Relaxed structures: GeSb4Te7

In GeSb4Te7, one Ge atom in 4 was replaced by Ru or Pd. All runs used one cell of 48 atoms, in which the atoms and the lattice relaxed.

GeSb4Te7 (P-3m1), relaxed in rev-vdW-DF2 (CP2K):
{"group": "P-3m1", "cell": {"a": 4.357, "c": 23.944}, "sites": [["Ge", "1a", 0, 0, 0], ["Sb", "2d", "1/3", "2/3", 0.156], ["Sb", "2d", "1/3", "2/3", 0.416], ["Te", "1b", 0, 0, 0.5], ["Te", "2c", 0, 0, 0.2284], ["Te", "2d", "1/3", "2/3", 0.6566], ["Te", "2d", "1/3", "2/3", 0.9289]]}

Ru substituting for Ge in GeSb4Te7 (P-3m1), 1 in 4, relaxed in r2SCAN+rVV10 (our DFT code):
{"group": "P-3m1", "cell": {"a": 8.513, "c": 24.038}, "sites": [["Ge", "3e", 0, 0.5, 0], ["Ru", "1a", 0, 0, 0], ["Sb", "2d", "1/3", "2/3", 0.1548], ["Sb", "2d", "1/3", "2/3", 0.4175], ["Sb", "6i", 0.1643, 0.3287, 0.8513], ["Sb", "6i", 0.1665, 0.333, 0.5825], ["Te", "1b", 0, 0, 0.5], ["Te", "2c", 0, 0, 0.2214], ["Te", "2d", "1/3", "2/3", 0.6536], ["Te", "2d", "1/3", "2/3", 0.9315], ["Te", "3f", 0, 0.5, 0.5], ["Te", "6i", 0.0033, 0.5017, 0.2201], ["Te", "6i", 0.1537, 0.3074, 0.0624], ["Te", "6i", 0.1669, 0.3337, 0.3463]]}

Ru substituting for Ge in GeSb4Te7 (P-3m1), 1 in 4, relaxed in rVV10 (our DFT code):
{"group": "P-3m1", "cell": {"a": 8.74, "c": 23.828}, "sites": [["Ge", "3e", 0, 0.5, 0], ["Ru", "1a", 0, 0, 0], ["Sb", "2d", "1/3", "2/3", 0.1599], ["Sb", "2d", "1/3", "2/3", 0.4154], ["Sb", "6i", 0.1644, 0.3287, 0.8467], ["Sb", "6i", 0.1665, 0.333, 0.5847], ["Te", "1b", 0, 0, 0.5], ["Te", "2c", 0, 0, 0.2274], ["Te", "2d", "1/3", "2/3", 0.6572], ["Te", "2d", "1/3", "2/3", 0.929], ["Te", "3f", 0, 0.5, 0.5], ["Te", "6i", 0.0034, 0.5017, 0.2261], ["Te", "6i", 0.1523, 0.3046, 0.064], ["Te", "6i", 0.1669, 0.3337, 0.3427]]}

Ru substituting for Ge in GeSb4Te7 (P-3m1), 1 in 4, relaxed in rev-vdW-DF2 (CP2K):
{"group": "P-3m1", "cell": {"a": 8.695, "c": 23.847}, "sites": [["Ge", "3e", 0, 0.5, 0], ["Ru", "1a", 0, 0, 0], ["Sb", "2d", "1/3", "2/3", 0.1573], ["Sb", "2d", "1/3", "2/3", 0.4157], ["Sb", "6i", 0.1646, 0.3292, 0.8472], ["Sb", "6i", 0.1665, 0.3329, 0.5844], ["Te", "1b", 0, 0, 0.5], ["Te", "2c", 0, 0, 0.2274], ["Te", "2d", "1/3", "2/3", 0.6574], ["Te", "2d", "1/3", "2/3", 0.9295], ["Te", "3f", 0, 0.5, 0.5], ["Te", "6i", 0.0041, 0.502, 0.2256], ["Te", "6i", 0.1526, 0.3052, 0.0637], ["Te", "6i", 0.1669, 0.3339, 0.3424]]}

Pd substituting for Ge in GeSb4Te7 (P-3m1), 1 in 4, relaxed in r2SCAN+rVV10 (our DFT code):
{"group": "P-3m1", "cell": {"a": 8.497, "c": 23.915}, "sites": [["Ge", "3e", 0, 0.5, 0], ["Pd", "1a", 0, 0, 0], ["Sb", "2d", "1/3", "2/3", 0.1427], ["Sb", "2d", "1/3", "2/3", 0.4167], ["Sb", "6i", 0.1669, 0.3337, 0.5834], ["Sb", "6i", 0.1671, 0.3343, 0.8472], ["Te", "1b", 0, 0, 0.5], ["Te", "2c", 0, 0, 0.2242], ["Te", "2d", "1/3", "2/3", 0.6554], ["Te", "2d", "1/3", "2/3", 0.93], ["Te", "3f", 0, 0.5, 0.5], ["Te", "6i", 0.0057, 0.5028, 0.2215], ["Te", "6i", 0.1611, 0.3222, 0.0663], ["Te", "6i", 0.167, 0.3341, 0.3449]]}

Pd substituting for Ge in GeSb4Te7 (P-3m1), 1 in 4, relaxed in rVV10 (our DFT code):
{"group": "P-3m1", "cell": {"a": 8.712, "c": 23.806}, "sites": [["Ge", "3e", 0, 0.5, 0], ["Pd", "1a", 0, 0, 0], ["Sb", "2d", "1/3", "2/3", 0.1466], ["Sb", "2d", "1/3", "2/3", 0.4147], ["Sb", "6i", 0.1669, 0.3339, 0.5853], ["Sb", "6i", 0.167, 0.3339, 0.8431], ["Te", "1b", 0, 0, 0.5], ["Te", "2c", 0, 0, 0.2297], ["Te", "2d", "1/3", "2/3", 0.6588], ["Te", "2d", "1/3", "2/3", 0.9278], ["Te", "3f", 0, 0.5, 0.5], ["Te", "6i", 0.0062, 0.5031, 0.2268], ["Te", "6i", 0.1601, 0.3202, 0.068], ["Te", "6i", 0.1672, 0.3343, 0.3417]]}

Pd substituting for Ge in GeSb4Te7 (P-3m1), 1 in 4, relaxed in rev-vdW-DF2 (CP2K):
{"group": "P-3m1", "cell": {"a": 8.673, "c": 23.795}, "sites": [["Ge", "3e", 0, 0.5, 0], ["Pd", "1a", 0, 0, 0], ["Sb", "2d", "1/3", "2/3", 0.1455], ["Sb", "2d", "1/3", "2/3", 0.415], ["Sb", "6i", 0.167, 0.334, 0.8437], ["Sb", "6i", 0.167, 0.334, 0.5851], ["Te", "1b", 0, 0, 0.5], ["Te", "2c", 0, 0, 0.2296], ["Te", "2d", "1/3", "2/3", 0.6594], ["Te", "2d", "1/3", "2/3", 0.9284], ["Te", "3f", 0, 0.5, 0.5], ["Te", "6i", 0.007, 0.5035, 0.2266], ["Te", "6i", 0.1595, 0.3191, 0.0674], ["Te", "6i", 0.1671, 0.3342, 0.3415]]}
